Relaxed structures: MoRu2Ir2Al4

One point defect at a time was put into MoRu2Ir2Al4: Al vacancy (next to 1 Ir, 3 Mo and 6 Ru); Al vacancy (next to 6 Al and 4 Ir); Ru-on-Ir antisite (next to 7 Al and 1 Ru). The perfect cell has 36 atoms. Its lattice was held, and the atoms relaxed.

A neutral Al vacancy (next to 1 Ir, 3 Mo and 6 Ru) in MoRu2Ir2Al4 (P3m1), 36-atom cell, relaxed in r2SCAN (VASP):
{"group": "P3m1", "cell": {"a": 8.171, "c": 10.487}, "sites": [["Al", "1a", 0, 0, 0.0722], ["Al", "1b", "1/3", "2/3", 0.2344], ["Al", "1c", "2/3", "1/3", 0.9233], ["Al", "3d", 0.0019, 0.5009, 0.094], ["Al", "3d", 0.0344, 0.5172, 0.5861], ["Al", "3d", 0.1682, 0.3364, 0.8999], ["Al", "3d", 0.3131, 0.1565, 0.257], ["Ir", "1a", 0, 0, 0.4457], ["Ir", "1b", "1/3", "2/3", 0.9874], ["Ir", "3d", 0.3303, 0.1651, 0.0075], ["Ir", "3d", 0.501, 0.002, 0.3378], ["Mo", "1c", "2/3", "1/3", 0.6557], ["Mo", "3d", 0.12, 0.2401, 0.6392], ["Ru", "1b", "1/3", "2/3", 0.7284], ["Ru", "1c", "2/3", "1/3", 0.4242], ["Ru", "3d", 0.1724, 0.3447, 0.4112], ["Ru", "3d", 0.3472, 0.1736, 0.7539]]}

A neutral Al vacancy (next to 1 Ir, 3 Mo and 6 Ru) in MoRu2Ir2Al4 (P3m1), 36-atom cell, relaxed in PBEsol (VASP):
{"group": "P3m1", "cell": {"a": 8.156, "c": 10.418}, "sites": [["Al", "1a", 0, 0, 0.0732], ["Al", "1b", "1/3", "2/3", 0.2366], ["Al", "1c", "2/3", "1/3", 0.9206], ["Al", "3d", 0.0017, 0.5009, 0.0938], ["Al", "3d", 0.0352, 0.5176, 0.5888], ["Al", "3d", 0.1687, 0.3374, 0.8966], ["Al", "3d", 0.3079, 0.1539, 0.259], ["Ir", "1a", 0, 0, 0.444], ["Ir", "1b", "1/3", "2/3", 0.9887], ["Ir", "3d", 0.3307, 0.1653, 0.0067], ["Ir", "3d", 0.5017, 0.0033, 0.339], ["Mo", "1c", "2/3", "1/3", 0.654], ["Mo", "3d", 0.1185, 0.237, 0.6384], ["Ru", "1b", "1/3", "2/3", 0.7307], ["Ru", "1c", "2/3", "1/3", 0.4222], ["Ru", "3d", 0.173, 0.346, 0.4114], ["Ru", "3d", 0.3479, 0.174, 0.7534]]}

A neutral Ru-on-Ir antisite (next to 7 Al and 1 Ru) in MoRu2Ir2Al4 (P3m1), 36-atom cell, relaxed in r2SCAN (VASP):
{"group": "P3m1", "cell": {"a": 8.171, "c": 10.487}, "sites": [["Al", "1a", 0, 0, 0.2472], ["Al", "1b", "1/3", "2/3", 0.9183], ["Al", "1c", "2/3", "1/3", 0.0982], ["Al", "1c", "2/3", "1/3", 0.5698], ["Al", "3d", 0.1663, 0.3327, 0.5641], ["Al", "3d", 0.1673, 0.3346, 0.0964], ["Al", "3d", 0.3358, 0.1679, 0.9228], ["Al", "3d", 0.5009, 0.0018, 0.2438], ["Ir", "1c", "2/3", "1/3", 0.3383], ["Ir", "3d", 0.0007, 0.5003, 0.9996], ["Ir", "3d", 0.167, 0.3341, 0.3346], ["Mo", "1b", "1/3", "2/3", 0.664], ["Mo", "3d", 0.3302, 0.1651, 0.6681], ["Ru", "1a", 0, 0, 0.7541], ["Ru", "1a", 0, 0, 0.9981], ["Ru", "1b", "1/3", "2/3", 0.4211], ["Ru", "3d", 0.0002, 0.5001, 0.7418], ["Ru", "3d", 0.3331, 0.1665, 0.4258]]}

A neutral Ru-on-Ir antisite (next to 7 Al and 1 Ru) in MoRu2Ir2Al4 (P3m1), 36-atom cell, relaxed in PBEsol (VASP):
{"group": "P3m1", "cell": {"a": 8.156, "c": 10.418}, "sites": [["Al", "1a", 0, 0, 0.249], ["Al", "1b", "1/3", "2/3", 0.9166], ["Al", "1c", "2/3", "1/3", 0.0972], ["Al", "1c", "2/3", "1/3", 0.5724], ["Al", "3d", 0.1663, 0.3327, 0.5665], ["Al", "3d", 0.1673, 0.3346, 0.0951], ["Al", "3d", 0.3348, 0.1674, 0.9206], ["Al", "3d", 0.5009, 0.0019, 0.2454], ["Ir", "1c", "2/3", "1/3", 0.3394], ["Ir", "3d", 0.0003, 0.5002, 0.9994], ["Ir", "3d", 0.167, 0.334, 0.3355], ["Mo", "1b", "1/3", "2/3", 0.6638], ["Mo", "3d", 0.3302, 0.1651, 0.6676], ["Ru", "1a", 0, 0, 0.7537], ["Ru", "1a", 0, 0, 0.999], ["Ru", "1b", "1/3", "2/3", 0.4201], ["Ru", "3d", 0.0003, 0.5001, 0.7414], ["Ru", "3d", 0.3331, 0.1666, 0.4248]]}
